Relaxed structures: MoSiC2

Films of MoSiC2 with (11-20) faces were cut to different thicknesses. Each has the bulk's composition, and bare surfaces. Indices refer to the conventional cell of the ordered crystal (P3m1). The in-plane lattice was held at the bulk's, and all atoms relaxed.

The (11-20) surface of MoSiC2 (P3m1), 4.6 Å film, relaxed in r2SCAN:
12
Lattice="5.5441 0 0 0 5.3889 0 0 0 16.0937" pbc="T T F"
C 0.855 0.911 6.394
C 3.501 4.611 6.579
Si 2.628 0.802 6.691
Mo 5.427 4.606 6.71
Mo 5.473 1.568 8.047
C 3.403 1.867 8.047
C 0.909 3.414 8.047
Si 2.815 3.628 8.047
Si 2.628 0.802 9.403
Mo 5.427 4.606 9.383
C 3.501 4.611 9.515
C 0.855 0.911 9.7

The (11-20) surface of MoSiC2 (P3m1), 4.6 Å film, relaxed in PBEsol:
12
Lattice="5.5388 0 0 0 5.3588 0 0 0 16.0937" pbc="T T F"
C 0.83 0.891 6.409
C 3.502 4.593 6.567
Si 2.617 0.811 6.695
Mo 5.415 4.556 6.73
Mo 5.473 1.589 8.047
C 3.417 1.864 8.047
C 0.934 3.375 8.047
Si 2.833 3.624 8.047
Si 2.617 0.811 9.399
Mo 5.415 4.556 9.363
C 3.502 4.593 9.527
C 0.83 0.891 9.684

The (11-20) surface of MoSiC2 (P3m1), 6.2 Å film, relaxed in r2SCAN:
16
Lattice="5.5441 0 0 0 5.3889 0 0 0 17.6405" pbc="T T F"
C 0.849 0.956 6.349
C 3.491 4.628 6.599
Si 2.595 0.794 6.716
Mo 5.43 4.683 6.694
C 3.378 1.818 8.032
C 0.897 3.483 7.962
Si 2.818 3.602 7.999
Mo 5.491 1.592 8.076
Si 2.818 0.908 9.641
Mo 5.491 4.286 9.564
C 3.378 4.512 9.608
C 0.897 0.788 9.678
Mo 5.43 1.989 10.947
Si 2.595 3.488 10.925
C 3.491 1.934 11.041
C 0.849 3.65 11.291

The (11-20) surface of MoSiC2 (P3m1), 6.2 Å film, relaxed in PBEsol:
16
Lattice="5.5388 0 0 0 5.3588 0 0 0 17.6405" pbc="T T F"
C 0.821 0.946 6.361
C 3.492 4.602 6.592
Si 2.576 0.791 6.726
Mo 5.42 4.636 6.711
C 3.392 1.808 8.03
C 0.909 3.462 7.978
Si 2.832 3.588 8.009
Mo 5.483 1.601 8.082
Si 2.832 0.909 9.631
Mo 5.483 4.28 9.558
C 3.392 4.487 9.61
C 0.909 0.783 9.662
Mo 5.42 1.957 10.929
Si 2.576 3.471 10.915
C 3.492 1.923 11.049
C 0.821 3.626 11.28

The (11-20) surface of MoSiC2 (P3m1), 7.7 Å film, relaxed in r2SCAN:
20
Lattice="5.5441 0 0 0 5.3889 0 0 0 19.1874" pbc="T T F"
C 0.858 0.983 6.348
C 3.491 4.602 6.608
Si 2.61 0.778 6.705
Mo 5.433 4.701 6.707
Mo 5.498 1.658 8.017
C 3.38 1.811 8.027
C 0.859 3.504 7.976
Si 2.791 3.585 8.011
C 0.902 0.858 9.594
Si 2.84 0.886 9.594
Mo 5.446 4.439 9.594
C 3.341 4.46 9.594
Mo 5.498 1.658 11.17
C 3.38 1.811 11.161
C 0.859 3.504 11.212
Si 2.791 3.585 11.177
Si 2.61 0.778 12.482
Mo 5.433 4.701 12.48
C 3.491 4.602 12.579
C 0.858 0.983 12.84

The (11-20) surface of MoSiC2 (P3m1), 7.7 Å film, relaxed in PBEsol:
20
Lattice="5.5388 0 0 0 5.3588 0 0 0 19.1874" pbc="T T F"
C 0.797 0.934 6.376
C 3.485 4.576 6.607
Si 2.572 0.771 6.72
Mo 5.41 4.609 6.749
Mo 5.485 1.693 8.022
C 3.395 1.8 8.02
Si 2.815 3.573 8.039
C 0.893 3.481 8.06
C 0.917 0.911 9.594
Si 2.853 0.886 9.594
C 3.368 4.447 9.594
Mo 5.469 4.471 9.594
C 0.893 3.481 11.128
Si 2.815 3.573 11.149
Mo 5.485 1.693 11.165
C 3.395 1.8 11.168
Mo 5.41 4.609 12.438
Si 2.572 0.771 12.468
C 3.485 4.576 12.58
C 0.797 0.934 12.811

The (11-20) surface of MoSiC2 (P3m1), 9.3 Å film, relaxed in r2SCAN:
24
Lattice="5.5441 0 0 0 5.3889 0 0 0 20.7342" pbc="T T F"
C 0.861 0.99 6.346
C 3.49 4.605 6.609
Si 2.61 0.781 6.715
Mo 5.437 4.706 6.664
C 0.855 3.507 7.924
Mo 5.503 1.662 8.034
C 3.378 1.811 8.039
Si 2.796 3.588 8.01
Mo 5.466 4.45 9.523
C 0.872 0.874 9.646
Si 2.802 0.884 9.607
C 3.353 4.475 9.586
C 3.353 1.781 11.148
C 0.872 3.568 11.088
Si 2.802 3.579 11.127
Mo 5.466 1.755 11.211
Si 2.796 0.893 12.724
Mo 5.503 4.357 12.7
C 3.378 4.505 12.695
C 0.855 0.812 12.811
Si 2.61 3.476 14.02
C 3.49 1.911 14.125
Mo 5.437 2.012 14.071
C 0.861 3.685 14.389

The (11-20) surface of MoSiC2 (P3m1), 9.3 Å film, relaxed in PBEsol:
24
Lattice="5.5388 0 0 0 5.3588 0 0 0 20.7342" pbc="T T F"
C 0.812 0.968 6.383
C 3.485 4.579 6.612
Si 2.579 0.776 6.728
Mo 5.418 4.643 6.71
C 3.39 1.799 8.034
C 0.877 3.489 7.983
Si 2.81 3.573 8.032
Mo 5.484 1.682 8.059
C 0.888 0.87 9.642
Si 2.814 0.883 9.604
Mo 5.463 4.438 9.552
C 3.369 4.454 9.595
C 3.369 1.775 11.139
C 0.888 3.549 11.093
Si 2.814 3.562 11.131
Mo 5.463 1.758 11.182
Si 2.81 0.893 12.703
Mo 5.484 4.361 12.675
C 3.39 4.478 12.701
C 0.877 0.809 12.751
Mo 5.418 1.964 14.024
Si 2.579 3.456 14.006
C 3.485 1.899 14.123
C 0.812 3.648 14.351
